Computed properties of Cd2ReC2 (Imm2)

Cd2ReC2 was derived from Cd2MoC2 (Imm2; itself made from CrB4 by substitution) by replacing Mo by Re.

Structure relaxed by PBEsol in the program Quantum ESPRESSO. Relaxed separately: the machine-learned potential MACE-MPA-0.

Computing times, on virtual CPUs of a shared server
Method | k-points | One run
PBEsol (Quantum ESPRESSO) | 14×14×14 | 3.4 min on 16 CPUs
MACE-MPA-0 | n/a | under 1 s on 1 CPU
One run is the wall time to compute the 5-atom cell from scratch, at fixed geometry with those k-points, plus any analysis of its bands, orbitals and charges, which differs between methods.

A machine-learned potential finds that this structure, once disturbed, distorts and gains at least 172 meV per atom. The density of states is a broadened average over interpolated bands, and can be 20% or more from the value at the Fermi level itself. The formation energy's elemental references include diamond-cubic C.

Formation energy (eV/atom): PBEsol gives 1.084, MACE-MPA-0 gives 0.915
Volume per atom (Å³): PBEsol gives 18.25, MACE-MPA-0 gives 18.62
Density of states at E_F (states/eV per atom): PBEsol gives 0.39

It has no band gap in PBEsol, and the states at the Fermi level are mainly Re d and C p.

At 0 K, MACE-MPA-0 finds it unstable, with imaginary vibration at the zone centre (down to 185i cm⁻¹). In PBEsol it is unstable against its elements.

The crystal is orthorhombic, Imm2 (No. 44), with a = 2.911 Å, b = 8.533 Å, c = 7.345 Å. Its sites are C 4d (0, 0.348, 0.356); Re 2a (0, 0, 0.935); Cd 4d (0, 0.289, 0.677).